Relaxed structures: PtCoO2

A uniaxial stress strained PtCoO2 along [0001]. Positive strain is tensile. Indices refer to the conventional cell of the ordered crystal (R-3m). The atoms and the rest of the lattice relaxed, so that the only stress is the imposed one.

PtCoO2 (R-3m), -1.5% uniaxial strain along [0001], relaxed in r2SCAN (VASP):
{"group": "R-3m", "cell": {"a": 2.838, "c": 17.559}, "sites": [["Co", "3b", 0, 0, 0.5], ["O", "6c", 0, 0, 0.1128], ["Pt", "3a", 0, 0, 0]]}

PtCoO2 (R-3m), -1.5% uniaxial strain along [0001], relaxed in PBEsol (VASP):
{"group": "R-3m", "cell": {"a": 2.823, "c": 17.452}, "sites": [["Co", "3b", 0, 0, 0.5], ["O", "6c", 0, 0, 0.1128], ["Pt", "3a", 0, 0, 0]]}

PtCoO2 (R-3m), -1.5% uniaxial strain along [0001], relaxed in AM05 (SIESTA):
{"group": "R-3m", "cell": {"a": 2.821, "c": 17.487}, "sites": [["Co", "3b", 0, 0, 0.5], ["O", "6c", 0, 0, 0.1125], ["Pt", "3a", 0, 0, 0]]}

PtCoO2 (R-3m), +1.5% uniaxial strain along [0001], relaxed in r2SCAN (VASP):
{"group": "R-3m", "cell": {"a": 2.814, "c": 18.094}, "sites": [["Co", "3b", 0, 0, 0.5], ["O", "6c", 0, 0, 0.1118], ["Pt", "3a", 0, 0, 0]]}

PtCoO2 (R-3m), +1.5% uniaxial strain along [0001], relaxed in PBEsol (VASP):
{"group": "R-3m", "cell": {"a": 2.796, "c": 17.984}, "sites": [["Co", "3b", 0, 0, 0.5], ["O", "6c", 0, 0, 0.1117], ["Pt", "3a", 0, 0, 0]]}

PtCoO2 (R-3m), +1.5% uniaxial strain along [0001], relaxed in AM05 (SIESTA):
{"group": "R-3m", "cell": {"a": 2.794, "c": 18.019}, "sites": [["Co", "3b", 0, 0, 0.5], ["O", "6c", 0, 0, 0.1115], ["Pt", "3a", 0, 0, 0]]}

PtCoO2 (R-3m), +3% uniaxial strain along [0001], relaxed in r2SCAN (VASP):
{"group": "R-3m", "cell": {"a": 2.804, "c": 18.361}, "sites": [["Co", "3b", 0, 0, 0.5], ["O", "6c", 0, 0, 0.1116], ["Pt", "3a", 0, 0, 0]]}

PtCoO2 (R-3m), +3% uniaxial strain along [0001], relaxed in LDA (GPAW):
{"group": "R-3m", "cell": {"a": 2.764, "c": 18.032}, "sites": [["Co", "3b", 0, 0, 0.5], ["O", "6c", 0, 0, 0.1109], ["Pt", "3a", 0, 0, 0]]}

PtCoO2 (R-3m), +3% uniaxial strain along [0001], relaxed in AM05 (SIESTA):
{"group": "R-3m", "cell": {"a": 2.782, "c": 18.285}, "sites": [["Co", "3b", 0, 0, 0.5], ["O", "6c", 0, 0, 0.1112], ["Pt", "3a", 0, 0, 0]]}

PtCoO2 (R-3m), +3% uniaxial strain along [0001], other dimensions held, relaxed in r2SCAN (VASP):
{"group": "R-3m", "cell": {"a": 2.826, "c": 18.361}, "sites": [["Co", "3b", 0, 0, 0.5], ["O", "6c", 0, 0, 0.1118], ["Pt", "3a", 0, 0, 0]]}

PtCoO2 (R-3m), +3% uniaxial strain along [0001], other dimensions held, relaxed in AM05 (SIESTA):
{"group": "R-3m", "cell": {"a": 2.807, "c": 18.285}, "sites": [["Co", "3b", 0, 0, 0.5], ["O", "6c", 0, 0, 0.1114], ["Pt", "3a", 0, 0, 0]]}
